Relaxed structures: BaZrO3

In BaZrO3, one O atom in 18 (6-fold site) was replaced by N, P or Cl. All runs used one cell of 30 atoms, in which the atoms and the lattice relaxed.

BaZrO3 (P63/mmc), relaxed in PBEsol:
{"group": "P6_3/mmc", "cell": {"a": 5.973, "c": 14.736}, "sites": [["Ba", "2b", 0, 0, 0.25], ["Ba", "4f", "1/3", "2/3", 0.1108], ["O", "6h", 0.0249, 0.5125, 0.75], ["O", "12k", 0.1624, 0.3247, 0.5836], ["Zr", "2a", 0, 0, 0], ["Zr", "4f", "1/3", "2/3", 0.6509]]}

N substituting for O (6-fold site) in BaZrO3 (P63/mmc), 1 in 18, spin-polarized, relaxed in PBEsol:
{"group": "Amm2", "cell": {"a": 14.739, "b": 5.962, "c": 10.356}, "sites": [["Ba", "2a", 0, 0, 0.9918], ["Ba", "2b", 0.5, 0, 0.0086], ["Ba", "4c", 0.1451, 0, 0.6651], ["Ba", "4c", 0.3597, 0, 0.3381], ["N", "2a", 0, 0, 0.4855], ["O", "2b", 0.5, 0, 0.5185], ["O", "4c", 0.1514, 0, 0.1415], ["O", "4c", 0.3477, 0, 0.8548], ["O", "4d", 0, 0.2379, 0.2625], ["O", "4e", 0.5, 0.237, 0.7425], ["O", "8f", 0.1777, 0.2465, 0.8996], ["O", "8f", 0.3253, 0.2465, 0.097], ["Zr", "4c", 0.1009, 0, 0.3265], ["Zr", "4c", 0.2504, 0, 0.9999], ["Zr", "4c", 0.401, 0, 0.6737]]}

P substituting for O (6-fold site) in BaZrO3 (P63/mmc), 1 in 18, relaxed in PBEsol:
{"group": "Amm2", "cell": {"a": 15.011, "b": 5.967, "c": 10.409}, "sites": [["Ba", "2a", 0, 0, 0.9918], ["Ba", "2b", 0.5, 0, 0.0051], ["Ba", "4c", 0.1738, 0, 0.6708], ["Ba", "4c", 0.3592, 0, 0.3357], ["O", "2b", 0.5, 0, 0.5159], ["O", "4c", 0.1555, 0, 0.1396], ["O", "4c", 0.3492, 0, 0.8505], ["O", "4d", 0, 0.2266, 0.2785], ["O", "4e", 0.5, 0.2364, 0.739], ["O", "8f", 0.1855, 0.2491, 0.8932], ["O", "8f", 0.3274, 0.2472, 0.0944], ["P", "2a", 0, 0, 0.5341], ["Zr", "4c", 0.1032, 0, 0.321], ["Zr", "4c", 0.2518, 0, 0.9954], ["Zr", "4c", 0.4037, 0, 0.6708]]}

Cl substituting for O (6-fold site) in BaZrO3 (P63/mmc), 1 in 18, relaxed in PBEsol:
{"group": "Amm2", "cell": {"a": 14.955, "b": 5.986, "c": 10.464}, "sites": [["Ba", "2a", 0, 0, 0.9787], ["Ba", "2b", 0.5, 0, 0.0001], ["Ba", "4c", 0.1828, 0, 0.6678], ["Ba", "4c", 0.3639, 0, 0.3324], ["Cl", "2a", 0, 0, 0.5462], ["O", "2b", 0.5, 0, 0.5071], ["O", "4c", 0.1614, 0, 0.1495], ["O", "4c", 0.3368, 0, 0.8364], ["O", "4d", 0, 0.2219, 0.2886], ["O", "4e", 0.5, 0.2391, 0.7421], ["O", "8f", 0.1749, 0.2488, 0.908], ["O", "8f", 0.3302, 0.2466, 0.0857], ["Zr", "4c", 0.1044, 0, 0.3194], ["Zr", "4c", 0.2534, 0, 0.9947], ["Zr", "4c", 0.4068, 0, 0.6657]]}
